Relaxed structures: HfNiSi

Biaxial strain was applied to HfNiSi in the (001) plane. Positive strain is tensile. Indices refer to the conventional cell of the ordered crystal (F-43m). The atoms and the rest of the lattice relaxed, so that the only stress is the imposed one.

HfNiSi (F-43m), -3% biaxial strain in the (001) plane, relaxed in PBEsol (VASP):
{"group": "I-4m2", "cell": {"a": 3.924, "c": 5.854}, "sites": [["Hf", "2d", 0, 0.5, 0.75], ["Ni", "2a", 0, 0, 0], ["Si", "2c", 0, 0.5, 0.25]]}

HfNiSi (F-43m), -1.5% biaxial strain in the (001) plane, relaxed in PBEsol (VASP):
{"group": "I-4m2", "cell": {"a": 3.984, "c": 5.784}, "sites": [["Hf", "2d", 0, 0.5, 0.75], ["Ni", "2a", 0, 0, 0], ["Si", "2c", 0, 0.5, 0.25]]}

HfNiSi (F-43m), +1.5% biaxial strain in the (001) plane, relaxed in PBEsol (VASP):
{"group": "I-4m2", "cell": {"a": 4.106, "c": 5.663}, "sites": [["Hf", "2d", 0, 0.5, 0.75], ["Ni", "2a", 0, 0, 0], ["Si", "2c", 0, 0.5, 0.25]]}

HfNiSi (F-43m), +3% biaxial strain in the (001) plane, relaxed in PBEsol (VASP):
{"group": "I-4m2", "cell": {"a": 4.166, "c": 5.61}, "sites": [["Hf", "2c", 0, 0.5, 0.25], ["Ni", "2a", 0, 0, 0], ["Si", "2d", 0, 0.5, 0.75]]}

HfNiSi (F-43m), +3% biaxial strain in the (001) plane, other dimensions held, relaxed in PBEsol (VASP):
{"group": "I-4m2", "cell": {"a": 4.166, "c": 5.72}, "sites": [["Hf", "2c", 0, 0.5, 0.25], ["Ni", "2a", 0, 0, 0], ["Si", "2d", 0, 0.5, 0.75]]}
